Crystal record: LaCo4Ni (Cmmm)

LaCo4Ni was modelled from LaNi5 (P6/mmm) by replacing 80% of the Ni by Co in an ordered pattern.

How was it computed?
Structure relaxed by PBEsol in the program VASP. Also run on that structure: r2SCAN (VASP). Relaxed separately: the machine-learned potential MACE-MPA-0.

Computing times, on virtual CPUs of a shared server
Method | k-points | One run
PBEsol (VASP) | 8×8×9 | 2.1 min on 4 CPUs
r2SCAN (VASP) | 8×8×9 | 20 min on 4 CPUs
MACE-MPA-0 | n/a | under 1 s on 1 CPU
One run is the wall time to compute the 6-atom cell from scratch, at fixed geometry with those k-points, plus any analysis of its bands, orbitals and charges, which differs between methods.

The density of states is a broadened average over interpolated bands, and can be 20% or more from the value at the Fermi level itself. Bulk LaCo4Ni was computed with parallel spins. At its relaxed geometry under PBEsol, the lower of two antiparallel starts ends about 20 meV per magnetic atom higher, and no other order was tried.

What does the calculation predict?
Formation energy (eV/atom): PBEsol gives −0.047, MACE-MPA-0 gives −0.061
Spin moment per atom (μB): PBEsol gives 0.95, r2SCAN gives 1.02
Volume per atom (Å³): PBEsol gives 13.83, MACE-MPA-0 gives 14.58
Bulk modulus (GPa): MACE-MPA-0 gives 126
Density of states within 0.4 eV of E_F (states/eV per atom): PBEsol gives 1.32, r2SCAN gives 0.89

It has no band gap in PBEsol, and the states at the Fermi level are mainly Co d.

What is known of its stability?
At 0 K, MACE-MPA-0 finds no imaginary vibration in a supercell of 48 atoms.

Where are the atoms?
The crystal is orthorhombic (Cmmm). Its primitive cell in extended XYZ format, in Å:
6
Lattice="5.0308 -0.1409 0 -2.6374 4.2863 0 0 0 3.9146" pbc="T T T"
Co -1.319 2.143 1.957
Co -0.214 2.887 0
Co 2.607 1.258 0
Co 2.515 -0.07 1.957
Ni 1.197 2.073 1.957
La 0 0 0